Computed properties of KNa2ZnH5 (Immm)

This crystal was derived from KNa2MgH5 (Immm) by replacing Mg by Zn.

How was it computed?
Structure relaxed by r2SCAN in our DFT code. Also run on that structure: the hybrid HSE06 (our DFT code). Relaxed separately: PBEsol (our DFT code).

Computing times, on virtual CPUs of a shared AMD EPYC server
Method | k-points | One run
r2SCAN (our DFT code) | 7×7×7 | 33 s on 1 CPU
PBEsol (our DFT code) | 7×7×7 | 24 s on 1 CPU
r2SCAN+D4 (our DFT code) | 7×7×7 | 21 s on 1 CPU
TASK (GPAW) | 7×7×7 | not given
HSE06 (our DFT code) | 4×4×4 | 36 s on 1 CPU
PBE0-1/3 (our DFT code) | 4×4×4 | 49 s on 1 CPU
One run is the wall time to compute the 9-atom cell from scratch, at fixed geometry with those k-points, plus any analysis of its bands, orbitals and charges, which differs between methods.

What does the calculation predict?
Property | Method and value
Band gap (eV) | r2SCAN gives 1.31, HSE06 gives 1.91, PBEsol gives 0.68
Formation energy (eV/atom) | r2SCAN gives −0.183, PBEsol gives −0.135
Volume per atom (Å³) | r2SCAN gives 12.87, PBEsol gives 12.73
Mean static permittivity | r2SCAN gives 13.6, PBEsol gives 14.2
Bulk modulus (GPa) | PBEsol gives 30
Harmonic-mean electron mass (m_e) | r2SCAN gives 0.371, PBEsol gives 0.351

In r2SCAN the gap is indirect; the valence edge is mainly H s; the conduction edge is mainly Zn s and Na s. PBE0-1/3 typically makes a semiconductor's gap 1.1 eV too wide. The hybrid PBE0-1/3 in our DFT code disagrees on the band gap, giving 3.18 eV. TASK in the program GPAW disagrees on the band gap, giving 2.55 eV. The cohesive energies that follow leave out zero-point motion and spin-orbit coupling. Auxiliary-field quantum Monte Carlo (AFQMC, in our DFT code with VASP) gives a cohesive energy of 1.97 ± 0.07 eV/atom at the r2SCAN geometry, while PBEsol gives 1.96, r2SCAN gives 1.96, Hartree-Fock gives 1.33 and the RPA on Hartree-Fock's orbitals gives 1.81.

What is known of its stability?
At 0 K, r2SCAN finds no imaginary vibration at the zone centre.

Where are the atoms?
The crystal is orthorhombic (Immm). Its primitive cell in fractional coordinates:
a, b, c = 3.65, 5.78, 6.468 Å; α, β, γ = 116.54°, 106.39°, 90°
H 0 0.5 0
H 0.6252 0.8506 0.2504
H 0.3748 0.1494 0.7496
H 0.6252 0.3997 0.2504
H 0.3748 0.6003 0.7496
Na 0.2111 0.7111 0.4222
Na 0.7889 0.2889 0.5778
Zn 0.5 0.5 0
K 0 0 0

Na has 7 H at 2.32 to 2.43 Å; Zn has 6 H at 1.83 to 1.89 Å.